Mo2Co3Pt3 (P-4m2)

Mo2Co3Pt3 was built from Fe2Co3Cu3 (P-4m2; itself made from Ni3Fe by substitution) by replacing Cu by Pt, then replacing Fe by Mo.

We optimised the atoms and lattice with plane-wave PBE in VASP, keeping the symmetry. We then ran r2SCAN (VASP) on the result. For comparison we relaxed it with the machine-learned potential SevenNet-l3i5.

Computing times, on virtual CPUs of a shared server
Method | k-points | One run
PBE (VASP) | 9×9×5 | 2.4 min on 4 CPUs
r2SCAN (VASP) | 9×9×5 | 4.7 min on 12 CPUs
SevenNet-l3i5 | n/a | under 1 s on 1 CPU
One run is the wall time to compute the 8-atom cell from scratch, at fixed geometry with those k-points, plus any analysis of its bands, orbitals and charges, which differs between methods.

The density of states is a broadened average over interpolated bands, and can be 20% or more from the value at the Fermi level itself. The spins were started parallel, and another order may lie lower.

The crystal is tetragonal (P-4m2). Its primitive cell in fractional coordinates:
a, b, c = 3.793, 3.793, 7.624 Å; α, β, γ = 90°, 90°, 90°
Mo 0 0 0
Mo 0 0 0.5
Co 0.5 0 0.2572
Co 0.5 0.5 0.5
Co 0 0.5 0.7428
Pt 0.5 0.5 0
Pt 0 0.5 0.2605
Pt 0.5 0 0.7395

Method | Formation energy (eV/atom) | Spin moment per atom (μB) | Volume per atom (Å³) | Density of states within 0.4 eV of E_F (states/eV per atom)
PBE | −0.056 | 0.35 | 13.71 | 1.22
SevenNet-l3i5 | −0.108 | n/a | 13.77 | n/a
r2SCAN | n/a | 0.71 | n/a | 0.86

It has no band gap in PBE, and the states at the Fermi level are mainly Co d and Mo d.

At 0 K, SevenNet-l3i5 finds it unstable, with imaginary vibration at the zone centre (down to 81i cm⁻¹).